Computed properties of Ga2LuAlO6 (R3)

Ga2LuAlO6 was built from GaAlO3 (R32; itself made from Al2O3 by substitution) by replacing 50% of the Al by In in an ordered pattern, then replacing In by Lu.

How was it computed?
Structure relaxed by PBEsol in the program VASP. Also run on that structure: the hybrid HSE06@PBE (GPAW) and r2SCAN (VASP). Relaxed separately: the machine-learned potential SevenNet-0.

Computing times, on virtual CPUs of a shared server
Method | k-points | One run
PBEsol (VASP) | 6×6×6 | not given
r2SCAN (VASP) | 6×6×6 | not given
HSE06@PBE (GPAW) | 4×4×4 | 4.3 min on 4 CPUs
SevenNet-0 | n/a | under 1 s on 1 CPU
One run is the wall time to compute the 10-atom cell from scratch, at fixed geometry with those k-points, plus any analysis of its bands, orbitals and charges, which differs between methods.

PBEsol (VASP): With the Lu_3 pseudopotential, Lu's bonds to O and F come out up to about 1% shorter than in all-electron runs with the same functional, and volumes up to 4% smaller.

Where are the atoms?
The crystal is trigonal (R3). Its primitive cell in extended XYZ format, in Å:
10
Lattice="2.5407 1.4669 4.527 -2.5407 1.4669 4.527 0 -2.9338 4.527" pbc="T T T"
O 0.997 -1.414 9.135
O -0.535 -1.403 6.781
O -1.723 -0.156 9.135
O 0.726 1.571 9.135
O -0.947 1.165 6.781
O 1.483 0.238 6.781
Lu 0 0 11.967
Al 0 0 1.344
Ga 0 0 5.394
Ga 0 0 8.242

Lu has 6 O at 2.11 to 2.29 Å; Al has 6 O at 1.86 to 1.99 Å; Ga has 6 O at 1.95 to 2.09 Å.

What is known of its stability?
At 0 K, SevenNet-0 finds no imaginary vibration in a supercell of 80 atoms.

What does the calculation predict?
Property | Method and value
Band gap (eV) | PBEsol gives 3.56, HSE06@PBE gives 5.45, r2SCAN gives 4.35
Formation energy (eV/atom) | PBEsol gives −2.675, SevenNet-0 gives −2.575
Volume per atom (Å³) | PBEsol gives 10.12, SevenNet-0 gives 10.48
Bulk modulus (GPa) | SevenNet-0 gives 176
Harmonic-mean electron mass (m_e) | PBEsol gives 0.310
Harmonic-mean hole mass (m_e) | PBEsol gives 2.34

In PBEsol the gap is indirect; the valence edge is mainly O p; the conduction edge is mainly Ga s and O s.